Relaxed structures: In3GaSe2S2

Biaxial strain was applied to In3GaSe2S2 in the (0001) plane. Positive strain is tensile. The atoms and the rest of the lattice relaxed, so that the only stress is the imposed one.

In3GaSe2S2 (P3m1), relaxed in PBE+D3(BJ) (GPAW):
{"group": "P3m1", "cell": {"a": 3.874, "c": 16.288}, "sites": [["Ga", "1a", 0, 0, 0.6626], ["In", "1a", 0, 0, 0.8234], ["In", "1c", "2/3", "1/3", 0.163], ["In", "1c", "2/3", "1/3", 0.3337], ["S", "1a", 0, 0, 0.0901], ["S", "1c", "2/3", "1/3", 0.6027], ["Se", "1a", 0, 0, 0.4175], ["Se", "1c", "2/3", "1/3", 0.9071]]}

In3GaSe2S2 (P3m1), -1.5% biaxial strain in the (0001) plane, relaxed in PBE+D3(BJ) (GPAW):
{"group": "P3m1", "cell": {"a": 3.816, "c": 16.438}, "sites": [["Ga", "1a", 0, 0, 0.6635], ["In", "1a", 0, 0, 0.8226], ["In", "1c", "2/3", "1/3", 0.1639], ["In", "1c", "2/3", "1/3", 0.3328], ["S", "1a", 0, 0, 0.0896], ["S", "1c", "2/3", "1/3", 0.6023], ["Se", "1a", 0, 0, 0.4179], ["Se", "1c", "2/3", "1/3", 0.9076]]}

In3GaSe2S2 (P3m1), +1.5% biaxial strain in the (0001) plane, relaxed in PBE+D3(BJ) (GPAW):
{"group": "P3m1", "cell": {"a": 3.932, "c": 16.123}, "sites": [["Ga", "1a", 0, 0, 0.6616], ["In", "1a", 0, 0, 0.8242], ["In", "1c", "2/3", "1/3", 0.162], ["In", "1c", "2/3", "1/3", 0.3347], ["S", "1a", 0, 0, 0.0905], ["S", "1c", "2/3", "1/3", 0.6032], ["Se", "1a", 0, 0, 0.4173], ["Se", "1c", "2/3", "1/3", 0.9066]]}

In3GaSe2S2 (P3m1), +3% biaxial strain in the (0001) plane, relaxed in PBE+D3(BJ) (GPAW):
{"group": "P3m1", "cell": {"a": 3.99, "c": 15.942}, "sites": [["Ga", "1a", 0, 0, 0.6604], ["In", "1a", 0, 0, 0.8251], ["In", "1c", "2/3", "1/3", 0.1609], ["In", "1c", "2/3", "1/3", 0.3358], ["S", "1a", 0, 0, 0.0909], ["S", "1c", "2/3", "1/3", 0.6035], ["Se", "1a", 0, 0, 0.4172], ["Se", "1c", "2/3", "1/3", 0.9062]]}

In3GaSe2S2 (P3m1), +3% biaxial strain in the (0001) plane, other dimensions held, relaxed in PBE+D3(BJ) (GPAW) (doubtful):
{"group": "P3m1", "cell": {"a": 3.99, "c": 16.285}, "sites": [["Ga", "1a", 0, 0, 0.6623], ["In", "1a", 0, 0, 0.824], ["In", "1c", "2/3", "1/3", 0.1622], ["In", "1c", "2/3", "1/3", 0.3341], ["S", "1a", 0, 0, 0.0932], ["S", "1c", "2/3", "1/3", 0.606], ["Se", "1a", 0, 0, 0.4143], ["Se", "1c", "2/3", "1/3", 0.9039]]}
